Crystal record: Ge5Si3C6 (Cm)

The starting structure is that of Ge (Fd-3m), with 3/7 of the Ge replaced by C and 3/14 of the Ge replaced by Si in one ordered arrangement.

Structure relaxed by r2SCAN in our DFT code. Relaxed separately: PBEsol (our DFT code).

Computing times, on virtual CPUs of a shared AMD EPYC server
Method | k-points | One run
r2SCAN (our DFT code) | 9×6×9 | 3.7 min on 1 CPU
PBEsol (our DFT code) | 9×6×9 | 2.5 min on 1 CPU
r2SCAN+rVV10 (VASP) | 9×6×9 | not given
MS-PBEl (VASP) | 9×6×9 | not given
HSE06 (our DFT code) | 9×6×9 | 1.9 min on 12 CPUs
HISS (our DFT code) | 9×6×9 | 96 s on 12 CPUs
One run is the wall time to compute the 14-atom cell from scratch, at fixed geometry with those k-points, plus any analysis of its bands, orbitals and charges, which differs between methods.

The formation energy's elemental references include diamond-cubic C. The hardness isn't simulated, but is estimated as 0.151 times the shear modulus, by Teter's empirical rule. In tests on known covalent crystals, that was typically within 20% of the measured hardness, and at times 50% off. It leaves out the hardening of real samples by alloying, dopants and other defects.

The crystal is monoclinic (Cm). Its primitive cell in fractional coordinates:
a, b, c = 3.238, 4.747, 11.988 Å; α, β, γ = 78.86°, 97.76°, 90°
C 0.4926 0.3019 0.9851
C 0.0723 0.6966 0.1445
C 0.1284 0.8257 0.2568
C 0.7921 0.9917 0.5842
C 0.3703 0.4135 0.7406
C 0.431 0.5148 0.862
Si 0.5613 0.4729 0.1226
Si 0.6332 0.0443 0.2664
Si 0.718 0.209 0.436
Ge 0.0046 0.0342 0.0093
Ge 0.2074 0.5619 0.4148
Ge 0.2989 0.7404 0.5978
Ge 0.8589 0.181 0.7177
Ge 0.9312 0.7621 0.8624

Formation energy (eV/atom): r2SCAN gives 0.439, PBEsol gives 0.431
Volume per atom (Å³): r2SCAN gives 12.79, PBEsol gives 12.71
Bulk modulus (GPa): PBEsol gives 156
Vickers hardness estimate (GPa): PBEsol gives 14.0

It has no band gap in r2SCAN. It has none in HSE06 either.

At 0 K, r2SCAN finds no imaginary vibration at the zone centre. In r2SCAN it is unstable against its elements.